Relaxed structures: Na3Sr3P2Sb

In Na3Sr3P2Sb, every Na atom was replaced by Li or K. Each began in the structure of Na3Sr3P2Sb, and the atoms and the lattice relaxed within its symmetry.

Na3Sr3P2Sb (P-62m), relaxed in LDA (GPAW):
{"group": "P-62m", "cell": {"a": 7.659, "c": 4.532}, "sites": [["Na", "3f", 0, 0.746, 0], ["P", "2c", "1/3", "2/3", 0], ["Sb", "1b", 0, 0, 0.5], ["Sr", "3g", 0, 0.4322, 0.5]]}

Na3Sr3P2Sb (P-62m), relaxed in mBEEF (VASP):
{"group": "P-62m", "cell": {"a": 7.847, "c": 4.612}, "sites": [["Na", "3f", 0, 0.7461, 0], ["P", "2c", "1/3", "2/3", 0], ["Sb", "1b", 0, 0, 0.5], ["Sr", "3g", 0, 0.431, 0.5]]}

Na3Sr3P2Sb (P-62m), relaxed in vdW-DF2 (SIESTA):
{"group": "P-62m", "cell": {"a": 7.995, "c": 4.699}, "sites": [["Na", "3f", 0, 0.745, 0], ["P", "2c", "1/3", "2/3", 0], ["Sb", "1b", 0, 0, 0.5], ["Sr", "3g", 0, 0.4297, 0.5]]}

Li3Sr3P2Sb (P-62m), relaxed in PBEsol (VASP):
{"group": "P-62m", "cell": {"a": 7.384, "c": 4.429}, "sites": [["Li", "3f", 0, 0.7528, 0], ["P", "2c", "1/3", "2/3", 0], ["Sb", "1b", 0, 0, 0.5], ["Sr", "3g", 0, 0.4413, 0.5]]}

Li3Sr3P2Sb (P-62m), relaxed in LDA (GPAW):
{"group": "P-62m", "cell": {"a": 7.294, "c": 4.389}, "sites": [["Li", "3f", 0, 0.7537, 0], ["P", "2c", "1/3", "2/3", 0], ["Sb", "1b", 0, 0, 0.5], ["Sr", "3g", 0, 0.4421, 0.5]]}

Li3Sr3P2Sb (P-62m), relaxed in mBEEF (VASP):
{"group": "P-62m", "cell": {"a": 7.467, "c": 4.454}, "sites": [["Li", "3f", 0, 0.7549, 0], ["P", "2c", "1/3", "2/3", 0], ["Sb", "1b", 0, 0, 0.5], ["Sr", "3g", 0, 0.441, 0.5]]}

Li3Sr3P2Sb (P-62m), relaxed in vdW-DF2 (SIESTA):
{"group": "P-62m", "cell": {"a": 7.647, "c": 4.54}, "sites": [["Li", "3f", 0, 0.7522, 0], ["P", "2c", "1/3", "2/3", 0], ["Sb", "1b", 0, 0, 0.5], ["Sr", "3g", 0, 0.4383, 0.5]]}

K3Sr3P2Sb (P-62m), unstable to distortion according to a learned potential, relaxed in PBEsol (VASP):
{"group": "P-62m", "cell": {"a": 8.324, "c": 4.792}, "sites": [["K", "3f", 0, 0.737, 0], ["P", "2c", "1/3", "2/3", 0], ["Sb", "1b", 0, 0, 0.5], ["Sr", "3g", 0, 0.42, 0.5]]}

K3Sr3P2Sb (P-62m), unstable to distortion according to a learned potential, relaxed in LDA (GPAW):
{"group": "P-62m", "cell": {"a": 8.19, "c": 4.714}, "sites": [["K", "3f", 0, 0.7369, 0], ["P", "2c", "1/3", "2/3", 0], ["Sb", "1b", 0, 0, 0.5], ["Sr", "3g", 0, 0.4207, 0.5]]}

K3Sr3P2Sb (P-62m), unstable to distortion according to a learned potential, relaxed in mBEEF (VASP):
{"group": "P-62m", "cell": {"a": 8.46, "c": 4.853}, "sites": [["K", "3f", 0, 0.7368, 0], ["P", "2c", "1/3", "2/3", 0], ["Sb", "1b", 0, 0, 0.5], ["Sr", "3g", 0, 0.418, 0.5]]}
